Trigonal Cu2AlGaO4 from first principles

Cu2AlGaO4 was modelled from AgGaO2 (R-3m) by making a 1 + 1 superlattice of Ga and Al (0001) planes, then replacing Ag by Cu.

How was it computed?
Structure relaxed by HSE06 in a DFT program. Relaxed separately: r2SCAN, the machine-learned potential MACE-MPA-0+D3(BJ) and r2SCAN+D3(BJ)-ATM.

Computing times, on virtual CPUs of a shared AMD EPYC server
Method | k-points | One run
HSE06 | 10×10×10 | 34 s on 8 CPUs
r2SCAN | 10×10×10 | 61 s on 1 CPU
r2SCAN+D3(BJ)-ATM | 10×10×10 | 28 s on 1 CPU
HSE12s | 5×5×5 | 49 s on 1 CPU
MACE-MPA-0+D3(BJ) | n/a | under 1 s on 1 CPU
One run is the wall time to compute the 8-atom cell from scratch, at fixed geometry with those k-points, plus any analysis of its bands, orbitals and charges, which differs between methods. Semilocal runs correct the energies, forces and stresses of HSE12s for a coarse k-mesh, and a single run's time leaves them out.

Where are the atoms?
The crystal is trigonal (R-3m). Its primitive cell in POSCAR format:
Cu2AlGaO4
1.0
2.9172 0 0
-1.4586 2.5264 0
0 -1.6842 11.3663
O Al Ga Cu
4 1 1 2
Direct
0.0556 0.1113 0.1669
0.5533 0.1066 0.6599
0.4444 0.8887 0.3331
0.9467 0.8934 0.8401
0.75 0.5 0.25
0.25 0.5 0.75
0.0011 0.0022 0.0034
0.4989 0.9978 0.4966

Al has 6 O at 1.93 Å; Ga has 6 O at 1.97 Å.

What is known of its stability?
At 0 K, PBEsol in a DFT program finds no imaginary vibration at the zone centre.

What does the calculation predict?
Property | HSE06 | r2SCAN | MACE-MPA-0+D3(BJ) | r2SCAN+D3(BJ)-ATM
Band gap (eV) | 2.86 | 1.70 | n/a | 1.73
Formation energy (eV/atom) | −1.801 | −1.890 | −1.849 | −1.904
Volume per atom (Å³) | 10.47 | 10.39 | 10.59 | 10.32
Mean static permittivity | n/a | n/a | n/a | 9.4
Bulk modulus (GPa) | 176 | 182 | 162 | n/a
Harmonic-mean electron mass (m_e) | n/a | 0.569 | n/a | 0.573

In HSE06 the gap is indirect.